Relaxed structures: Sr2Ni2As2N

In Sr2Ni2As2N, a fraction x of the As atoms was replaced by Sb. Every composition used one cell of 14 atoms with 4 of these sites, and the atoms and the lattice relaxed.

Sr2Ni2As2N (P-1), relaxed in r2SCAN:
{"group": "P-1", "cell": {"a": 3.969, "b": 6.13, "c": 6.306, "alpha": 69.07, "beta": 71.66, "gamma": 71.15}, "sites": [["As", "2i", 0.1915, 0.373, 0.2457], ["N", "1a", 0, 0, 0], ["Ni", "2i", 0.1772, 0.724, 0.92], ["Sr", "2i", 0.4472, 0.8112, 0.2938]]}

Sr2Ni2As2N (P-1), relaxed in PBEsol:
{"group": "P-1", "cell": {"a": 3.956, "b": 6.075, "c": 6.168, "alpha": 97.97, "beta": 108.7, "gamma": 108.99}, "sites": [["As", "2i", 0.4365, 0.6216, 0.2503], ["N", "1a", 0, 0, 0], ["Ni", "2i", 0.0959, 0.2768, 0.916], ["Sr", "2i", 0.2605, 0.8144, 0.7061]]}

Sr4Ni4SbAs3N2 (P1), relaxed in PBEsol:
14
Lattice="-3.4942 2.0043 -4.6985 3.5877 -2.0012 -4.6482 -0.0021 -8.0147 0.0026" pbc="T T T"
N 0.094 -8.01 -9.338
Ni 0.757 -7.917 -7.693
Ni 0.758 -4.093 -7.734
As 0.523 -5.998 -6.391
Sb 0.511 -2.003 -6.36
Sr -1.815 -4.035 -5.199
Sr -1.829 0.026 -5.166
Sr 1.882 -4.034 -4.158
Sr 1.902 -7.988 -4.126
As -0.46 -6.015 -2.917
As -0.461 -2.002 -2.921
Ni -0.673 -4.014 -1.689
Ni -0.545 0.003 -1.684
N -0.005 -4.009 -0.033

Sr2Ni2SbAsN (P1), relaxed in r2SCAN:
14
Lattice="-3.5417 2.0245 -4.8717 3.6827 -2.0283 -4.8566 -0.0032 -8.1114 -0.0033" pbc="T T T"
Ni 0.83 -8.118 -8.126
Ni 0.832 -4.062 -8.124
Sb 0.544 -6.089 -6.663
Sb 0.546 -2.034 -6.662
Sr -1.856 -4.06 -5.361
Sr -1.855 -0.005 -5.36
Sr 1.945 -8.111 -4.331
Sr 1.947 -4.056 -4.329
As -0.486 -6.081 -2.966
As -0.485 -2.025 -2.964
Ni -0.578 -4.053 -1.72
Ni -0.576 0.003 -1.718
N 0.006 -8.111 -0.036
N 0.008 -4.056 -0.034

Sr2Ni2SbAsN (P1), relaxed in PBEsol:
14
Lattice="-3.5697 2.0188 -4.7931 3.5979 -2.0226 -4.6954 -0.0031 -8.0883 -0.0032" pbc="T T T"
Ni 0.706 -8.095 -7.895
Ni 0.708 -4.051 -7.893
Sb 0.478 -6.072 -6.44
Sb 0.48 -2.028 -6.439
Sr -1.913 -4.049 -5.269
Sr -1.911 -0.004 -5.267
Sr 1.897 -8.088 -4.179
Sr 1.898 -4.044 -4.177
As -0.528 -6.063 -2.949
As -0.526 -2.019 -2.947
Ni -0.57 -4.041 -1.716
Ni -0.569 0.003 -1.714
N -0.001 -4.044 -0.034
N 0.001 0 -0.033

Sr4Ni4Sb3AsN2 (P1), relaxed in PBEsol:
14
Lattice="-3.651 2.0435 -4.879 3.5891 -2.044 -4.7114 -0.0036 -8.1817 -0.0005" pbc="T T T"
N -0.059 -8.183 -9.552
Ni 0.525 -8.095 -7.89
Ni 0.526 -4.178 -7.933
As 0.509 -6.128 -6.607
Sb 0.47 -2.053 -6.54
Sr -1.961 -4.121 -5.391
Sr -1.974 0.022 -5.377
N 3.579 -6.134 -4.714
Sr 1.924 -8.163 -4.224
Sr 1.918 -4.108 -4.236
Sb -0.515 -6.138 -3.072
Sb -0.518 -2.042 -3.073
Ni -0.705 -4.094 -1.624
Ni -0.59 0.005 -1.613

Sr2Ni2Sb2N (P-1), relaxed in r2SCAN:
{"group": "P-1", "cell": {"a": 4.131, "b": 6.493, "c": 6.606, "alpha": 68.4, "beta": 71.83, "gamma": 71.45}, "sites": [["N", "1a", 0, 0, 0], ["Ni", "2i", 0.1628, 0.9201, 0.753], ["Sb", "2i", 0.1899, 0.2401, 0.3818], ["Sr", "2i", 0.4459, 0.2857, 0.8219]]}

Sr2Ni2Sb2N (P-1), relaxed in PBEsol:
{"group": "P-1", "cell": {"a": 4.121, "b": 6.291, "c": 6.56, "alpha": 69.4, "beta": 71.76, "gamma": 70.9}, "sites": [["N", "1a", 0, 0, 0], ["Ni", "2i", 0.1664, 0.9127, 0.7532], ["Sb", "2i", 0.1837, 0.2439, 0.3904], ["Sr", "2i", 0.443, 0.2862, 0.8273]]}
